Y2AlIn5 (I4/mmm)

Y2AlIn5 was modelled from YAl3 (Pm-3m) by replacing 83.3% of the Al by In in an ordered pattern.

Structure relaxed by PBE in a DFT program. Relaxed separately: the machine-learned potential PET-MAD-S 1.6 and r2SCAN.

Computing times, on virtual CPUs of a shared Intel Xeon (Granite Rapids) server
Method | k-points | One run
PBE | 8×8×8 | 1.7 min on 1 CPU
r2SCAN | 8×8×8 | 97 s on 1 CPU
PET-MAD-S 1.6 | n/a | under 1 s on 1 CPU
One run is the wall time to compute the 8-atom cell from scratch, at fixed geometry with those k-points, plus any analysis of its bands, orbitals and charges, which differs between methods.

The density of states is a broadened average over interpolated bands, and can be 20% or more from the value at the Fermi level itself.

Tetragonal, I4/mmm (No. 139), with a = 6.481 Å, c = 9.233 Å
In 8f (1/4, 1/4, 1/4), 2a (0, 0, 0)
Al 2b (0, 0, 1/2)
Y 4c (0, 1/2, 0)

Formation energy (eV/atom): PBE gives −0.400, PET-MAD-S 1.6 gives −0.498, r2SCAN gives −0.494
Volume per atom (Å³): PBE gives 24.24, PET-MAD-S 1.6 gives 23.57, r2SCAN gives 23.70
Bulk modulus (GPa): PBE gives 56, PET-MAD-S 1.6 gives 58, r2SCAN gives 62
Density of states within 0.4 eV of E_F (states/eV per atom): PBE gives 0.42, r2SCAN gives 0.38
Shear modulus (GPa): PBE gives 26, PET-MAD-S 1.6 gives 32, r2SCAN gives 30
Debye temperature from elasticity (K): PBE gives 227, PET-MAD-S 1.6 gives 249, r2SCAN gives 244

It has no band gap in PBE, and the states at the Fermi level are mainly In p and Y d.

At 0 K, PBE finds no imaginary vibration at the zone centre. Its PBE energy of mixing from YAl3 and YIn3 in the Pm-3m structure is +29 meV/atom.